Relaxed structures: Zr3TiPt4Si4

In Zr3TiPt4Si4, one Pt atom in 8 (site 4 of 4) was replaced by Ni or Pd. All runs used one cell of 24 atoms, in which the atoms and the lattice relaxed.

Zr3TiPt4Si4 (Pm), relaxed in PBEsol:
{"group": "Pm", "cell": {"a": 6.519, "b": 3.861, "c": 7.486, "beta": 90.17}, "sites": [["Pt", "1a", 0.3529, 0, 0.0616], ["Pt", "1a", 0.8547, 0, 0.4369], ["Pt", "1b", 0.1446, 0.5, 0.5658], ["Pt", "1b", 0.6463, 0.5, 0.9361], ["Si", "1a", 0.236, 0, 0.3777], ["Si", "1a", 0.7393, 0, 0.1167], ["Si", "1b", 0.2533, 0.5, 0.875], ["Si", "1b", 0.7706, 0.5, 0.629], ["Ti", "1a", 0.9738, 0, 0.8231], ["Zr", "1a", 0.476, 0, 0.6794], ["Zr", "1b", 0.0249, 0.5, 0.175], ["Zr", "1b", 0.5275, 0.5, 0.3236]]}

Ni substituting for Pt (site 4 of 4) in Zr3TiPt4Si4 (Pm), 1 in 8, relaxed in r2SCAN:
24
Lattice="-6.5489 3.8699 -0.0194 6.5489 3.8699 0.0194 -0.0224 -3.8699 -7.4729" pbc="T T T"
Pt -2.343 -1.947 -7.016
Pt -2.343 1.947 -7.016
Si 1.716 -1.88 -6.66
Si 1.716 1.88 -6.66
Zr -0.152 0 -6.179
Zr -0.165 3.87 -6.175
Zr -3.489 0 -5.055
Zr 3.083 0 -5.05
Si -1.558 1.931 -4.643
Si 4.99 1.939 -4.624
Pt -5.605 1.924 -4.247
Pt 0.944 1.946 -4.228
Pt -0.956 0 -3.243
Pt -0.959 3.87 -3.246
Si 1.486 0 -2.779
Si 1.493 3.87 -2.673
Zr -3.148 1.917 -2.378
Zr 3.401 1.953 -2.358
Ti 0.159 1.932 -1.336
Ti 0.159 5.808 -1.336
Si -1.659 3.87 -0.935
Si 4.843 3.87 -0.912
Pt -4.243 3.87 -0.491
Ni 2.359 3.87 -0.435

Ni substituting for Pt (site 4 of 4) in Zr3TiPt4Si4 (Pm), 1 in 8, relaxed in PBEsol:
24
Lattice="-6.5013 3.8473 -0.019 6.5013 3.8473 0.019 -0.0218 -3.8473 -7.4445" pbc="T T T"
Pt -2.326 -1.934 -6.997
Pt -2.326 1.934 -6.997
Si 1.699 -1.867 -6.625
Si 1.699 1.867 -6.625
Zr -0.158 0 -6.152
Zr -0.167 3.847 -6.151
Zr -3.468 0 -5.036
Zr 3.058 0 -5.031
Si -1.551 1.92 -4.634
Si 4.95 1.927 -4.615
Pt -5.564 1.912 -4.219
Pt 0.937 1.935 -4.2
Pt -0.952 0 -3.24
Pt -0.951 3.847 -3.242
Si 1.48 0 -2.765
Si 1.489 3.847 -2.657
Zr -3.116 1.909 -2.373
Zr 3.385 1.938 -2.354
Ti 0.162 1.917 -1.33
Ti 0.162 5.777 -1.33
Si -1.643 3.847 -0.935
Si 4.808 3.847 -0.912
Pt -4.21 3.847 -0.483
Ni 2.341 3.847 -0.432

Pd substituting for Pt (site 4 of 4) in Zr3TiPt4Si4 (Pm), 1 in 8, relaxed in r2SCAN:
24
Lattice="-6.5692 3.8815 -0.0085 6.5692 3.8815 0.0085 -0.0097 -3.8815 -7.516" pbc="T T T"
Pt -2.327 -1.941 -7.052
Pt -2.327 1.941 -7.052
Si 1.711 -1.937 -6.645
Si 1.711 1.937 -6.645
Zr -0.158 0 -6.198
Zr -0.169 3.881 -6.198
Zr -3.47 0 -5.09
Zr 3.099 0 -5.078
Si -1.554 1.938 -4.673
Si 5.015 1.944 -4.665
Pt -5.623 1.938 -4.246
Pt 0.946 1.944 -4.238
Pt -0.949 0 -3.257
Pt -0.962 3.881 -3.259
Si 1.499 0 -2.795
Si 1.494 3.881 -2.783
Zr -3.137 1.939 -2.41
Zr 3.433 1.942 -2.401
Ti 0.163 1.936 -1.337
Ti 0.163 5.827 -1.337
Si -1.658 3.881 -0.936
Si 4.902 3.881 -0.929
Pt -4.25 3.881 -0.496
Pd 2.333 3.881 -0.473

Pd substituting for Pt (site 4 of 4) in Zr3TiPt4Si4 (Pm), 1 in 8, relaxed in PBEsol:
24
Lattice="-6.5192 3.8585 -0.0087 6.5192 3.8585 0.0087 -0.0099 -3.8585 -7.487" pbc="T T T"
Pt -2.311 -1.929 -7.033
Pt -2.311 1.929 -7.033
Si 1.694 -1.924 -6.612
Si 1.694 1.924 -6.612
Zr -0.163 0 -6.172
Zr -0.172 3.858 -6.174
Zr -3.451 0 -5.07
Zr 3.071 0 -5.058
Si -1.547 1.927 -4.663
Si 4.972 1.931 -4.655
Pt -5.58 1.926 -4.221
Pt 0.939 1.932 -4.212
Pt -0.945 0 -3.254
Pt -0.954 3.858 -3.255
Si 1.493 0 -2.78
Si 1.49 3.858 -2.764
Zr -3.105 1.929 -2.403
Zr 3.414 1.93 -2.395
Ti 0.167 1.923 -1.331
Ti 0.167 5.794 -1.331
Si -1.643 3.858 -0.936
Si 4.866 3.858 -0.928
Pt -4.216 3.858 -0.488
Pd 2.316 3.858 -0.466
